Relaxed structures: GaInAs2

Biaxial strain was applied to GaInAs2 in the (001) plane. Positive strain is tensile. The atoms and the rest of the lattice relaxed, so that the only stress is the imposed one.

GaInAs2 (P-4m2), -1% biaxial strain in the (001) plane, relaxed in PBEsol (VASP):
{"group": "P-4m2", "cell": {"a": 4.107, "c": 5.962}, "sites": [["As", "2g", 0, 0.5, 0.2698], ["Ga", "1c", 0.5, 0.5, 0.5], ["In", "1a", 0, 0, 0]]}

GaInAs2 (P-4m2), -0.5% biaxial strain in the (001) plane, relaxed in PBEsol (VASP):
{"group": "P-4m2", "cell": {"a": 4.127, "c": 5.932}, "sites": [["As", "2g", 0, 0.5, 0.2697], ["Ga", "1c", 0.5, 0.5, 0.5], ["In", "1a", 0, 0, 0]]}

GaInAs2 (P-4m2), +0.5% biaxial strain in the (001) plane, relaxed in PBEsol (VASP):
{"group": "P-4m2", "cell": {"a": 4.169, "c": 5.873}, "sites": [["As", "2g", 0, 0.5, 0.2697], ["Ga", "1c", 0.5, 0.5, 0.5], ["In", "1a", 0, 0, 0]]}

GaInAs2 (P-4m2), +1% biaxial strain in the (001) plane, relaxed in PBEsol (VASP):
{"group": "P-4m2", "cell": {"a": 4.19, "c": 5.843}, "sites": [["As", "2g", 0, 0.5, 0.2697], ["Ga", "1c", 0.5, 0.5, 0.5], ["In", "1a", 0, 0, 0]]}

GaInAs2 (P-4m2), +1% biaxial strain in the (001) plane, other dimensions held, relaxed in PBEsol (VASP):
{"group": "P-4m2", "cell": {"a": 4.19, "c": 5.903}, "sites": [["As", "2g", 0, 0.5, 0.2695], ["Ga", "1c", 0.5, 0.5, 0.5], ["In", "1a", 0, 0, 0]]}
